Relaxed structures: ScPdGa

Films of ScPdGa with (001) faces were cut to different thicknesses. Each has the bulk's composition, and bare surfaces. The in-plane lattice was held at the bulk's, and all atoms relaxed.

ScPdGa (Pnma), relaxed in r2SCAN:
{"group": "Pnma", "cell": {"a": 6.265, "b": 4.375, "c": 7.542}, "sites": [["Ga", "4c", 0.2005, 0.75, 0.5807], ["Pd", "4c", 0.2321, 0.25, 0.412], ["Sc", "4c", 0.0094, 0.75, 0.2175]]}

ScPdGa (Pnma), relaxed in r2SCAN+SOC:
{"group": "Pnma", "cell": {"a": 6.269, "b": 4.373, "c": 7.54}, "sites": [["Ga", "4c", 0.2005, 0.75, 0.5808], ["Pd", "4c", 0.2318, 0.25, 0.412], ["Sc", "4c", 0.0092, 0.75, 0.2174]]}

The (001) surface of ScPdGa (Pnma), 3.7 Å film, relaxed in r2SCAN:
6
Lattice="6.2649 0 0 0 4.3753 0 0 0 15.5445" pbc="T T F"
Ga 1.967 1.094 6.549
Pd 4.495 1.094 6.612
Sc 0.074 3.281 7.305
Sc 3.207 3.281 8.24
Pd 1.363 1.094 8.933
Ga 5.099 1.094 8.995

The (001) surface of ScPdGa (Pnma), 3.7 Å film, relaxed in PBEsol:
6
Lattice="6.1938 0 0 0 4.3529 0 0 0 15.5445" pbc="T T F"
Ga 1.948 1.088 6.484
Pd 4.456 1.088 6.678
Sc 0.058 3.265 7.321
Sc 3.155 3.265 8.223
Pd 1.359 1.088 8.867
Ga 5.045 1.088 9.06

The (001) surface of ScPdGa (Pnma), 3.7 Å film, relaxed in r2SCAN+SOC:
6
Lattice="6.2681 0 0 0 4.3732 0 0 0 15.5445" pbc="T T F"
Ga 1.967 1.093 6.547
Pd 4.497 1.093 6.614
Sc 0.075 3.28 7.313
Sc 3.209 3.28 8.232
Pd 1.363 1.093 8.93
Ga 5.101 1.093 8.997

The (001) surface of ScPdGa (Pnma), 7.5 Å film, relaxed in r2SCAN:
12
Lattice="6.2649 0 0 0 4.3753 0 0 0 19.2928" pbc="T T F"
Ga 2.37 1.094 6.479
Pd 4.842 1.094 6.806
Sc 0.312 3.281 7.297
Sc 3.394 3.281 8.191
Pd 1.406 1.094 8.803
Ga 5.143 1.094 9.219
Ga 1.122 3.281 10.074
Pd 4.859 3.281 10.49
Sc 2.871 1.094 11.102
Sc 5.953 1.094 11.996
Pd 1.423 3.281 12.487
Ga 3.895 3.281 12.813

The (001) surface of ScPdGa (Pnma), 7.5 Å film, relaxed in PBEsol:
12
Lattice="6.1938 0 0 0 4.3529 0 0 0 19.2928" pbc="T T F"
Ga 2.432 1.088 6.457
Pd 4.872 1.088 6.85
Sc 0.338 3.265 7.259
Sc 3.4 3.265 8.228
Pd 1.382 1.088 8.727
Ga 5.088 1.088 9.277
Ga 1.106 3.265 10.016
Pd 4.812 3.265 10.566
Sc 2.794 1.088 11.065
Sc 5.855 1.088 12.034
Pd 1.322 3.265 12.443
Ga 3.762 3.265 12.836

The (001) surface of ScPdGa (Pnma), 7.5 Å film, relaxed in r2SCAN+SOC:
12
Lattice="6.2681 0 0 0 4.3732 0 0 0 19.2928" pbc="T T F"
Ga 2.366 1.093 6.48
Pd 4.839 1.093 6.802
Sc 0.307 3.28 7.303
Sc 3.391 3.28 8.19
Pd 1.406 1.093 8.806
Ga 5.145 1.093 9.215
Ga 1.123 3.28 10.078
Pd 4.862 3.28 10.487
Sc 2.877 1.093 11.103
Sc 5.961 1.093 11.989
Pd 1.43 3.28 12.49
Ga 3.902 3.28 12.813

The (001) surface of ScPdGa (Pnma), 11.2 Å film, relaxed in r2SCAN:
18
Lattice="6.2649 0 0 0 4.3753 0 0 0 23.041" pbc="T T F"
Ga 2.083 1.094 6.468
Pd 4.573 1.094 6.678
Sc 0.115 3.281 7.496
Sc 3.21 3.281 8.059
Pd 1.362 1.094 8.924
Ga 5.033 1.094 9.081
Ga 1.185 3.281 10.227
Pd 4.783 3.281 10.33
Sc 2.987 1.094 11.175
Sc 6.119 1.094 11.867
Pd 1.651 3.281 12.711
Ga 4.318 3.281 12.814
Ga 1.9 1.094 13.961
Pd 4.495 1.094 14.117
Sc 0.077 3.281 14.982
Sc 3.247 3.281 15.545
Pd 1.441 1.094 16.363
Ga 5.215 1.094 16.573

The (001) surface of ScPdGa (Pnma), 11.2 Å film, relaxed in PBEsol:
18
Lattice="6.1938 0 0 0 4.3529 0 0 0 23.041" pbc="T T F"
Ga 2.072 1.088 6.461
Pd 4.554 1.088 6.713
Sc 0.106 3.265 7.494
Sc 3.182 3.265 8.079
Pd 1.358 1.088 8.913
Ga 4.98 1.088 9.111
Ga 1.154 3.265 10.213
Pd 4.7 3.265 10.356
Sc 2.938 1.088 11.17
Sc 6.035 1.088 11.871
Pd 1.603 3.265 12.685
Ga 4.25 3.265 12.828
Ga 1.883 1.088 13.93
Pd 4.454 1.088 14.128
Sc 0.085 3.265 14.962
Sc 3.203 3.265 15.547
Pd 1.457 1.088 16.328
Ga 5.169 1.088 16.58

The (001) surface of ScPdGa (Pnma), 11.2 Å film, relaxed in r2SCAN+SOC:
18
Lattice="6.2681 0 0 0 4.3732 0 0 0 23.041" pbc="T T F"
Ga 2.081 1.093 6.473
Pd 4.573 1.093 6.68
Sc 0.114 3.28 7.494
Sc 3.211 3.28 8.063
Pd 1.361 1.093 8.928
Ga 5.035 1.093 9.081
Ga 1.188 3.28 10.227
Pd 4.79 3.28 10.331
Sc 2.991 1.093 11.176
Sc 6.125 1.093 11.865
Pd 1.656 3.28 12.71
Ga 4.322 3.28 12.814
Ga 1.901 1.093 13.96
Pd 4.495 1.093 14.113
Sc 0.077 3.28 14.978
Sc 3.248 3.28 15.547
Pd 1.439 1.093 16.361
Ga 5.215 1.093 16.568

The (001) surface of ScPdGa (Pnma), 15.0 Å film, relaxed in r2SCAN:
24
Lattice="6.2649 0 0 0 4.3753 0 0 0 26.7893" pbc="T T F"
Ga 2.049 1.094 6.484
Pd 4.556 1.094 6.648
Sc 0.132 3.281 7.457
Sc 3.225 3.281 8.048
Pd 1.4 1.094 8.962
Ga 5.056 1.094 9.041
Ga 1.231 3.281 10.222
Pd 4.812 3.281 10.298
Sc 3.057 1.094 11.241
Sc 6.196 1.094 11.804
Pd 1.685 3.281 12.71
Ga 4.37 3.281 12.798
Ga 1.895 1.094 13.991
Pd 4.58 1.094 14.079
Sc 0.069 3.281 14.985
Sc 3.208 3.281 15.548
Pd 1.452 1.094 16.492
Ga 5.033 1.094 16.568
Ga 1.209 3.281 17.748
Pd 4.865 3.281 17.828
Sc 3.04 1.094 18.741
Sc 6.133 1.094 19.333
Pd 1.709 3.281 20.141
Ga 4.216 3.281 20.305

The (001) surface of ScPdGa (Pnma), 15.0 Å film, relaxed in PBEsol:
24
Lattice="6.1938 0 0 0 4.3529 0 0 0 26.7893" pbc="T T F"
Ga 2.024 1.088 6.493
Pd 4.523 1.088 6.689
Sc 0.115 3.265 7.474
Sc 3.192 3.265 8.078
Pd 1.394 1.088 8.969
Ga 4.999 1.088 9.076
Ga 1.212 3.265 10.228
Pd 4.743 3.265 10.325
Sc 3.018 1.088 11.244
Sc 6.123 1.088 11.815
Pd 1.652 3.265 12.705
Ga 4.312 3.265 12.81
Ga 1.882 1.088 13.979
Pd 4.542 1.088 14.084
Sc 0.071 3.265 14.974
Sc 3.176 3.265 15.545
Pd 1.451 1.088 16.465
Ga 4.982 1.088 16.561
Ga 1.195 3.265 17.714
Pd 4.799 3.265 17.82
Sc 3.002 1.088 18.712
Sc 6.079 1.088 19.315
Pd 1.671 3.265 20.101
Ga 4.17 3.265 20.297

The (001) surface of ScPdGa (Pnma), 15.0 Å film, relaxed in r2SCAN+SOC:
24
Lattice="6.2681 0 0 0 4.3732 0 0 0 26.7893" pbc="T T F"
Ga 2.046 1.093 6.489
Pd 4.554 1.093 6.651
Sc 0.129 3.28 7.458
Sc 3.225 3.28 8.052
Pd 1.399 1.093 8.966
Ga 5.058 1.093 9.041
Ga 1.235 3.28 10.224
Pd 4.82 3.28 10.299
Sc 3.061 1.093 11.241
Sc 6.201 1.093 11.804
Pd 1.689 3.28 12.711
Ga 4.374 3.28 12.797
Ga 1.894 1.093 13.992
Pd 4.579 1.093 14.078
Sc 0.067 3.28 14.985
Sc 3.207 3.28 15.549
Pd 1.449 1.093 16.49
Ga 5.033 1.093 16.565
Ga 1.21 3.28 17.748
Pd 4.87 3.28 17.823
Sc 3.043 1.093 18.737
Sc 6.139 1.093 19.332
Pd 1.714 3.28 20.139
Ga 4.222 3.28 20.3
